Relaxed structures: Ba2Pd3Ga4Sn

In Ba2Pd3Ga4Sn, one Ga atom in 12 (site 1 of 3) was replaced by Al or Zn. All runs used one cell of 30 atoms, in which the atoms and the lattice relaxed.

Ba2Pd3Ga4Sn (C222), relaxed in PBEsol:
{"group": "C222", "cell": {"a": 6.283, "b": 6.327, "c": 10.84}, "sites": [["Ba", "4k", 0.25, 0.25, 0.742], ["Ga", "2c", 0, 0.5, 0.5], ["Ga", "2d", 0, 0, 0.5], ["Ga", "4k", 0.25, 0.25, 0.1452], ["Pd", "2a", 0, 0, 0], ["Pd", "4k", 0.25, 0.25, 0.3825], ["Sn", "2b", 0, 0.5, 0]]}

Al substituting for Ga (site 1 of 3) in Ba2Pd3Ga4Sn (C222), 1 in 12, relaxed in r2SCAN:
{"group": "C222", "cell": {"a": 6.351, "b": 19.167, "c": 10.966}, "sites": [["Al", "2d", 0, 0, 0.5], ["Ba", "4k", 0.25, 0.25, 0.7348], ["Ba", "8l", 0.2458, 0.4176, 0.2526], ["Ga", "2c", 0, 0.5, 0.5], ["Ga", "4h", 0, 0.1608, 0.5], ["Ga", "4h", 0, 0.3385, 0.5], ["Ga", "4k", 0.25, 0.25, 0.1532], ["Ga", "8l", 0.2444, 0.0866, 0.8612], ["Pd", "2b", 0, 0.5, 0], ["Pd", "4g", 0, 0.1715, 0], ["Pd", "4k", 0.25, 0.25, 0.394], ["Pd", "8l", 0.247, 0.0801, 0.6213], ["Sn", "2a", 0, 0, 0], ["Sn", "4g", 0, 0.3278, 0]]}

Al substituting for Ga (site 1 of 3) in Ba2Pd3Ga4Sn (C222), 1 in 12, relaxed in PBEsol:
{"group": "C222", "cell": {"a": 6.261, "b": 19.011, "c": 10.859}, "sites": [["Al", "2d", 0, 0, 0.5], ["Ba", "4k", 0.25, 0.25, 0.7341], ["Ba", "8l", 0.2461, 0.4178, 0.2527], ["Ga", "2c", 0, 0.5, 0.5], ["Ga", "4h", 0, 0.161, 0.5], ["Ga", "4h", 0, 0.3386, 0.5], ["Ga", "4k", 0.25, 0.25, 0.1563], ["Ga", "8l", 0.2453, 0.0868, 0.8602], ["Pd", "2b", 0, 0.5, 0], ["Pd", "4g", 0, 0.1715, 0], ["Pd", "4k", 0.25, 0.25, 0.3936], ["Pd", "8l", 0.2474, 0.0802, 0.6227], ["Sn", "2a", 0, 0, 0], ["Sn", "4g", 0, 0.327, 0]]}

Zn substituting for Ga (site 1 of 3) in Ba2Pd3Ga4Sn (C222), 1 in 12, relaxed in r2SCAN:
{"group": "C222", "cell": {"a": 6.358, "b": 19.257, "c": 10.894}, "sites": [["Ba", "4k", 0.25, 0.25, 0.7586], ["Ba", "8l", 0.2427, 0.0873, 0.2651], ["Ga", "2c", 0, 0.5, 0.5], ["Ga", "4h", 0, 0.1754, 0.5], ["Ga", "4h", 0, 0.3231, 0.5], ["Ga", "4k", 0.25, 0.25, 0.1228], ["Ga", "8l", 0.2385, 0.4242, 0.8448], ["Pd", "2b", 0, 0.5, 0], ["Pd", "4g", 0, 0.1556, 0], ["Pd", "4k", 0.25, 0.25, 0.3639], ["Pd", "8l", 0.2442, 0.4115, 0.6051], ["Sn", "2a", 0, 0, 0], ["Sn", "4g", 0, 0.3456, 0], ["Zn", "2d", 0, 0, 0.5]]}

Zn substituting for Ga (site 1 of 3) in Ba2Pd3Ga4Sn (C222), 1 in 12, relaxed in PBEsol:
{"group": "C222", "cell": {"a": 6.234, "b": 19.169, "c": 10.801}, "sites": [["Ba", "4k", 0.25, 0.25, 0.7607], ["Ba", "8l", 0.2422, 0.088, 0.2665], ["Ga", "2c", 0, 0.5, 0.5], ["Ga", "4h", 0, 0.176, 0.5], ["Ga", "4h", 0, 0.3221, 0.5], ["Ga", "4k", 0.25, 0.25, 0.1197], ["Ga", "8l", 0.2383, 0.4252, 0.8408], ["Pd", "2b", 0, 0.5, 0], ["Pd", "4g", 0, 0.1544, 0], ["Pd", "4k", 0.25, 0.25, 0.3596], ["Pd", "8l", 0.2442, 0.411, 0.6046], ["Sn", "2a", 0, 0, 0], ["Sn", "4g", 0, 0.3482, 0], ["Zn", "2d", 0, 0, 0.5]]}
